Relaxed structures: AuPd2NiSn2

In AuPd2NiSn2, every Ni atom was replaced by Co, Cu or Ag. Each began in the structure of AuPd2NiSn2, and the atoms and the lattice relaxed within its symmetry.

AuPd2NiSn2 (P3m1), relaxed in PBEsol (our DFT code):
{"group": "P3m1", "cell": {"a": 4.454, "c": 5.669}, "sites": [["Au", "1b", "1/3", "2/3", 0.4904], ["Ni", "1a", 0, 0, 0.2681], ["Pd", "1b", "1/3", "2/3", 0.0002], ["Pd", "1c", "2/3", "1/3", 0.7226], ["Sn", "1a", 0, 0, 0.7918], ["Sn", "1c", "2/3", "1/3", 0.2268]]}

AuPd2NiSn2 (P3m1), relaxed in AM05 (VASP):
{"group": "P3m1", "cell": {"a": 4.451, "c": 5.649}, "sites": [["Au", "1b", "1/3", "2/3", 0.4905], ["Ni", "1a", 0, 0, 0.2704], ["Pd", "1b", "1/3", "2/3", 0.0001], ["Pd", "1c", "2/3", "1/3", 0.7221], ["Sn", "1a", 0, 0, 0.7913], ["Sn", "1c", "2/3", "1/3", 0.2256]]}

AuPd2NiSn2 (P3m1), relaxed in rMS-RPBEl (VASP):
{"group": "P3m1", "cell": {"a": 4.475, "c": 5.676}, "sites": [["Au", "1b", "1/3", "2/3", 0.4897], ["Ni", "1a", 0, 0, 0.2723], ["Pd", "1b", "1/3", "2/3", 0.9996], ["Pd", "1c", "2/3", "1/3", 0.7217], ["Sn", "1a", 0, 0, 0.7915], ["Sn", "1c", "2/3", "1/3", 0.2253]]}

AuPd2NiSn2 (P3m1), relaxed in HSE06 (our DFT code):
{"group": "P3m1", "cell": {"a": 4.498, "c": 5.621}, "sites": [["Au", "1b", "1/3", "2/3", 0.4906], ["Ni", "1a", 0, 0, 0.2681], ["Pd", "1b", "1/3", "2/3", 0.9993], ["Pd", "1c", "2/3", "1/3", 0.7252], ["Sn", "1a", 0, 0, 0.7903], ["Sn", "1c", "2/3", "1/3", 0.2264]]}

AuPd2CoSn2 (P3m1), relaxed in PBEsol (our DFT code):
{"group": "P3m1", "cell": {"a": 4.461, "c": 5.605}, "sites": [["Au", "1b", "1/3", "2/3", 0.4928], ["Co", "1a", 0, 0, 0.264], ["Pd", "1b", "1/3", "2/3", 0.0018], ["Pd", "1c", "2/3", "1/3", 0.7229], ["Sn", "1a", 0, 0, "19/24"], ["Sn", "1c", "2/3", "1/3", 0.2267]]}

AuPd2CoSn2 (P3m1), relaxed in AM05 (VASP):
{"group": "P3m1", "cell": {"a": 4.457, "c": 5.589}, "sites": [["Au", "1b", "1/3", "2/3", 0.493], ["Co", "1a", 0, 0, 0.2658], ["Pd", "1b", "1/3", "2/3", 0.0019], ["Pd", "1c", "2/3", "1/3", 0.7224], ["Sn", "1a", 0, 0, 0.791], ["Sn", "1c", "2/3", "1/3", 0.2259]]}

AuPd2CoSn2 (P3m1), relaxed in rMS-RPBEl (VASP):
{"group": "P3m1", "cell": {"a": 4.482, "c": 5.617}, "sites": [["Au", "1b", "1/3", "2/3", 0.4927], ["Co", "1a", 0, 0, 0.2662], ["Pd", "1b", "1/3", "2/3", 0.0019], ["Pd", "1c", "2/3", "1/3", 0.7228], ["Sn", "1a", 0, 0, 0.7903], ["Sn", "1c", "2/3", "1/3", 0.2261]]}

AuPd2CoSn2 (P3m1), relaxed in HSE06 (our DFT code):
{"group": "P3m1", "cell": {"a": 4.469, "c": 5.657}, "sites": [["Au", "1b", "1/3", "2/3", 0.4926], ["Co", "1a", 0, 0, 0.2604], ["Pd", "1b", "1/3", "2/3", 0.0014], ["Pd", "1c", "2/3", "1/3", 0.7224], ["Sn", "1a", 0, 0, 0.7958], ["Sn", "1c", "2/3", "1/3", 0.2274]]}

AuPd2CuSn2 (P3m1), relaxed in PBEsol (our DFT code):
{"group": "P3m1", "cell": {"a": 4.507, "c": 5.683}, "sites": [["Au", "1b", "1/3", "2/3", 0.4767], ["Cu", "1a", 0, 0, 0.3234], ["Pd", "1b", "1/3", "2/3", 0.985], ["Pd", "1c", "2/3", "1/3", 0.703], ["Sn", "1a", 0, 0, 0.807], ["Sn", "1c", "2/3", "1/3", 0.2049]]}

AuPd2CuSn2 (P3m1), relaxed in AM05 (VASP):
{"group": "P3m1", "cell": {"a": 4.503, "c": 5.67}, "sites": [["Au", "1b", "1/3", "2/3", 0.4778], ["Cu", "1a", 0, 0, 0.3227], ["Pd", "1b", "1/3", "2/3", 0.9861], ["Pd", "1c", "2/3", "1/3", 0.7022], ["Sn", "1a", 0, 0, 0.8071], ["Sn", "1c", "2/3", "1/3", 0.2042]]}

AuPd2CuSn2 (P3m1), relaxed in rMS-RPBEl (VASP):
{"group": "P3m1", "cell": {"a": 4.522, "c": 5.712}, "sites": [["Au", "1b", "1/3", "2/3", 0.4766], ["Cu", "1a", 0, 0, 0.3245], ["Pd", "1b", "1/3", "2/3", 0.9861], ["Pd", "1c", "2/3", "1/3", 0.702], ["Sn", "1a", 0, 0, 0.8064], ["Sn", "1c", "2/3", "1/3", 0.2044]]}

AuPd2CuSn2 (P3m1), relaxed in HSE06 (our DFT code):
{"group": "P3m1", "cell": {"a": 4.525, "c": 5.762}, "sites": [["Au", "1b", "1/3", "2/3", 0.4776], ["Cu", "1a", 0, 0, 0.3241], ["Pd", "1b", "1/3", "2/3", 0.9872], ["Pd", "1c", "2/3", "1/3", 0.702], ["Sn", "1a", 0, 0, 0.807], ["Sn", "1c", "2/3", "1/3", 0.2021]]}

AuPd2AgSn2 (P3m1), unstable to distortion according to a learned potential, relaxed in r2SCAN (our DFT code):
{"group": "P3m1", "cell": {"a": 4.62, "c": 5.852}, "sites": [["Ag", "1a", 0, 0, 0.321], ["Au", "1b", "1/3", "2/3", 0.4969], ["Pd", "1b", "1/3", "2/3", 0.9967], ["Pd", "1c", "2/3", "1/3", 0.6976], ["Sn", "1a", 0, 0, 0.8053], ["Sn", "1c", "2/3", "1/3", 0.1825]]}

AuPd2AgSn2 (P3m1), unstable to distortion according to a learned potential, relaxed in PBEsol (our DFT code):
{"group": "P3m1", "cell": {"a": 4.594, "c": 5.771}, "sites": [["Ag", "1a", 0, 0, 0.3196], ["Au", "1b", "1/3", "2/3", 0.4962], ["Pd", "1b", "1/3", "2/3", 0.9955], ["Pd", "1c", "2/3", "1/3", 0.6963], ["Sn", "1a", 0, 0, 0.8056], ["Sn", "1c", "2/3", "1/3", 0.1868]]}

AuPd2AgSn2 (P3m1), unstable to distortion according to a learned potential, relaxed in AM05 (VASP):
{"group": "P3m1", "cell": {"a": 4.589, "c": 5.758}, "sites": [["Ag", "1a", 0, 0, 0.3202], ["Au", "1b", "1/3", "2/3", 0.496], ["Pd", "1b", "1/3", "2/3", 0.9953], ["Pd", "1c", "2/3", "1/3", 0.6955], ["Sn", "1a", 0, 0, 0.8064], ["Sn", "1c", "2/3", "1/3", 0.1866]]}

AuPd2AgSn2 (P3m1), unstable to distortion according to a learned potential, relaxed in rMS-RPBEl (VASP):
{"group": "P3m1", "cell": {"a": 4.611, "c": 5.808}, "sites": [["Ag", "1a", 0, 0, 0.3192], ["Au", "1b", "1/3", "2/3", 0.4977], ["Pd", "1b", "1/3", "2/3", 0.9976], ["Pd", "1c", "2/3", "1/3", 0.6958], ["Sn", "1a", 0, 0, 0.8046], ["Sn", "1c", "2/3", "1/3", 0.185]]}

AuPd2AgSn2 (P3m1), unstable to distortion according to a learned potential, relaxed in HSE06 (our DFT code):
{"group": "P3m1", "cell": {"a": 4.616, "c": 5.856}, "sites": [["Ag", "1a", 0, 0, 0.3214], ["Au", "1b", "1/3", "2/3", 0.4987], ["Pd", "1b", "1/3", "2/3", 0.998], ["Pd", "1c", "2/3", "1/3", 0.6957], ["Sn", "1a", 0, 0, 0.8061], ["Sn", "1c", "2/3", "1/3", 0.1801]]}

AuPd2AgSn2 (P3m1), held on the lattice of AuPd2NiSn2, relaxed in r2SCAN (our DFT code):
{"group": "P3m1", "cell": {"a": 4.473, "c": 5.735}, "sites": [["Ag", "1a", 0, 0, 0.3212], ["Au", "1b", "1/3", "2/3", 0.4972], ["Pd", "1b", "1/3", "2/3", 0.9977], ["Pd", "1c", "2/3", "1/3", 0.6936], ["Sn", "1a", 0, 0, 0.8078], ["Sn", "1c", "2/3", "1/3", 0.1824]]}

AuPd2AgSn2 (P3m1), held on the lattice of AuPd2NiSn2, relaxed in PBEsol (our DFT code):
{"group": "P3m1", "cell": {"a": 4.453, "c": 5.669}, "sites": [["Ag", "1a", 0, 0, 0.3197], ["Au", "1b", "1/3", "2/3", 0.4967], ["Pd", "1b", "1/3", "2/3", 0.997], ["Pd", "1c", "2/3", "1/3", 0.6938], ["Sn", "1a", 0, 0, 0.8072], ["Sn", "1c", "2/3", "1/3", 0.1856]]}

AuPd2AgSn2 (P3m1), held on the lattice of AuPd2NiSn2, relaxed in AM05 (VASP):
{"group": "P3m1", "cell": {"a": 4.451, "c": 5.649}, "sites": [["Ag", "1a", 0, 0, 0.32], ["Au", "1b", "1/3", "2/3", 0.4965], ["Pd", "1b", "1/3", "2/3", 0.9967], ["Pd", "1c", "2/3", "1/3", 0.6932], ["Sn", "1a", 0, 0, 0.8078], ["Sn", "1c", "2/3", "1/3", 0.1858]]}

AuPd2AgSn2 (P3m1), held on the lattice of AuPd2NiSn2, relaxed in rMS-RPBEl (VASP):
{"group": "P3m1", "cell": {"a": 4.476, "c": 5.675}, "sites": [["Ag", "1a", 0, 0, 0.3191], ["Au", "1b", "1/3", "2/3", 0.4974], ["Pd", "1b", "1/3", "2/3", 0.9979], ["Pd", "1c", "2/3", "1/3", 0.6934], ["Sn", "1a", 0, 0, 0.8068], ["Sn", "1c", "2/3", "1/3", 0.1853]]}

AuPd2AgSn2 (P3m1), held on the lattice of AuPd2NiSn2, relaxed in HSE06 (our DFT code):
{"group": "P3m1", "cell": {"a": 4.497, "c": 5.626}, "sites": [["Ag", "1a", 0, 0, 0.3194], ["Au", "1b", "1/3", "2/3", 0.4981], ["Pd", "1b", "1/3", "2/3", 0.9982], ["Pd", "1c", "2/3", "1/3", 0.6923], ["Sn", "1a", 0, 0, 0.8085], ["Sn", "1c", "2/3", "1/3", 0.1836]]}
